Relaxed structures: Sb2SeTe2

In a sheet of strained Sb2SeTe2, one Se atom in 7 was replaced by As or Bi. All runs used one cell of 35 atoms, in which the atoms relaxed at a fixed lattice.

A sheet of Sb2SeTe2, under +1.2% of biaxial strain in its plane, relaxed in PBE:
35
Lattice="10.7063 -3.7088 0 -2.1413 11.1263 0 0 0 20.0323" pbc="T T F"
Te 6.424 -1.236 6.507
Te 0 2.473 6.507
Te 4.283 2.473 6.507
Te 8.565 2.473 6.507
Te 2.141 6.181 6.507
Te 6.424 6.181 6.507
Te 0 9.89 6.507
Sb 8.565 -2.473 8.226
Sb 2.141 1.236 8.226
Sb 6.424 1.236 8.226
Sb 0 4.945 8.226
Sb 4.283 4.945 8.226
Sb 8.565 4.945 8.226
Sb 2.141 8.654 8.226
Se 0 0 10.016
Se 4.283 0 10.016
Se 8.565 0 10.016
Se 2.141 3.709 10.016
Se 6.424 3.709 10.016
Se 0 7.418 10.016
Se 4.283 7.418 10.016
Sb 6.424 -1.236 11.807
Sb 0 2.473 11.807
Sb 4.283 2.473 11.807
Sb 8.565 2.473 11.807
Sb 2.141 6.181 11.807
Sb 6.424 6.181 11.807
Sb 0 9.89 11.807
Te 8.565 -2.473 13.525
Te 2.141 1.236 13.525
Te 6.424 1.236 13.525
Te 0 4.945 13.525
Te 4.283 4.945 13.525
Te 8.565 4.945 13.525
Te 2.141 8.654 13.525

As substituting for Se in a sheet of Sb2SeTe2, under +1.2% of biaxial strain in its plane, 1 in 7, spin-polarized, relaxed in PBE:
35
Lattice="10.7063 -3.7088 0 -2.1413 11.1263 0 0 0 20.0323" pbc="T T F"
Te 6.401 -1.222 6.528
Te 8.564 2.445 6.528
Te 0.02 2.468 6.515
Te 4.307 2.485 6.528
Te 2.141 6.181 6.505
Te 6.418 6.201 6.515
Te -0.014 9.875 6.515
Sb 6.424 1.236 8.193
Sb 0 4.937 8.224
Sb 4.289 4.949 8.224
Sb 2.135 8.658 8.224
Sb 8.616 -2.498 8.275
Sb 2.094 1.205 8.275
Sb 8.561 5.002 8.275
As 0 0 10.016
Se 4.254 -0.017 10.029
Se 8.594 -0.016 10.029
Se 2.142 3.676 10.003
Se 6.423 3.742 10.029
Se -0.029 7.434 10.003
Se 4.311 7.434 10.003
Sb 6.43 -1.24 11.808
Sb 0.004 2.416 11.757
Sb 4.276 2.469 11.808
Sb 8.565 2.48 11.808
Sb 2.141 6.181 11.839
Sb 6.471 6.213 11.757
Sb -0.051 9.915 11.757
Te 8.579 -2.458 13.517
Te 2.147 1.217 13.517
Te 6.424 1.236 13.528
Te 4.259 4.932 13.505
Te 0.001 4.972 13.505
Te 8.545 4.95 13.517
Te 2.164 8.639 13.505

Bi substituting for Se in a sheet of Sb2SeTe2, under +1.2% of biaxial strain in its plane, 1 in 7, spin-polarized, relaxed in PBE:
35
Lattice="10.7063 -3.7088 0 -2.1413 11.1263 0 0 0 20.0323" pbc="T T F"
Te 6.274 -1.161 6.454
Te 8.575 2.305 6.454
Te 0.03 2.489 6.472
Te 4.422 2.565 6.454
Te 2.141 6.181 6.507
Te 6.395 6.199 6.472
Te -0.001 9.856 6.472
Sb 8.534 -2.443 8.145
Sb 2.182 1.249 8.145
Sb 8.555 4.903 8.145
Sb 6.424 1.236 8.19
Sb 0.012 4.926 8.233
Sb 4.293 4.965 8.233
Sb 2.118 8.653 8.233
Bi 0 0 10.016
Se 4.251 -0.027 10.031
Se 8.604 -0.014 10.031
Se 2.148 3.668 10.001
Se 6.417 3.75 10.031
Se -0.039 7.432 10.001
Se 4.314 7.444 10.001
Sb 6.447 -1.236 11.8
Sb 4.272 2.452 11.8
Sb 8.553 2.492 11.8
Sb 2.141 6.181 11.842
Sb 0.01 2.514 11.887
Sb 6.383 6.169 11.887
Sb 0.031 9.861 11.887
Te 6.424 1.236 13.525
Te 8.566 -2.439 13.56
Te 2.17 1.219 13.56
Te 4.143 4.853 13.578
Te 8.535 4.929 13.56
Te -0.01 5.112 13.578
Te 2.291 8.579 13.578
